Relaxed structures: ZrTiGe2O8

One point defect at a time was put into ZrTiGe2O8: Zr vacancy; Ti-on-Zr antisite. The perfect cell has 48 atoms. Its lattice was held, and the atoms relaxed.

A neutral Zr vacancy in ZrTiGe2O8 (Immm), 48-atom cell, spin-polarized, relaxed in PBEsol:
{"group": "Fmmm", "cell": {"a": 11.892, "b": 12.921, "c": 13.152}, "sites": [["Ge", "16n", 0.1239, 0, 0.2519], ["Ge", "16o", 0.1243, 0.2465, 0], ["O", "8i", 0, 0, 0.1585], ["O", "8i", 0, 0, 0.3454], ["O", "16j", 0.25, 0.25, 0.0932], ["O", "16m", 0, 0.2464, 0.0952], ["O", "16n", 0.2496, 0, 0.3433], ["O", "16o", 0.1328, 0.1023, 0], ["O", "16o", 0.1349, 0.1092, 0.5], ["O", "32p", 0.117, 0.1478, 0.2521], ["Ti", "8c", 0, 0.25, 0.25], ["Ti", "8g", 0.2307, 0, 0.5], ["Zr", "4a", 0, 0, 0], ["Zr", "8f", 0.25, 0.25, 0.25]]}

A neutral Ti-on-Zr antisite in ZrTiGe2O8 (Immm), 48-atom cell, relaxed in PBEsol:
{"group": "Fmmm", "cell": {"a": 11.892, "b": 12.921, "c": 13.152}, "sites": [["Ge", "16n", 0.1237, 0, 0.2534], ["Ge", "16o", 0.1249, 0.2494, 0.5], ["O", "8i", 0, 0, 0.1598], ["O", "8i", 0, 0, 0.3487], ["O", "16j", 0.25, 0.25, 0.092], ["O", "16m", 0, 0.2468, 0.0939], ["O", "16n", 0.2499, 0, 0.3439], ["O", "16o", 0.1234, 0.0992, 0.5], ["O", "16o", 0.1349, 0.1012, 0], ["O", "32p", 0.1172, 0.148, 0.2517], ["Ti", "4b", 0, 0, 0.5], ["Ti", "8c", 0, 0.25, 0.25], ["Ti", "8g", 0.2464, 0, 0.5], ["Zr", "4a", 0, 0, 0], ["Zr", "8f", 0.25, 0.25, 0.25]]}
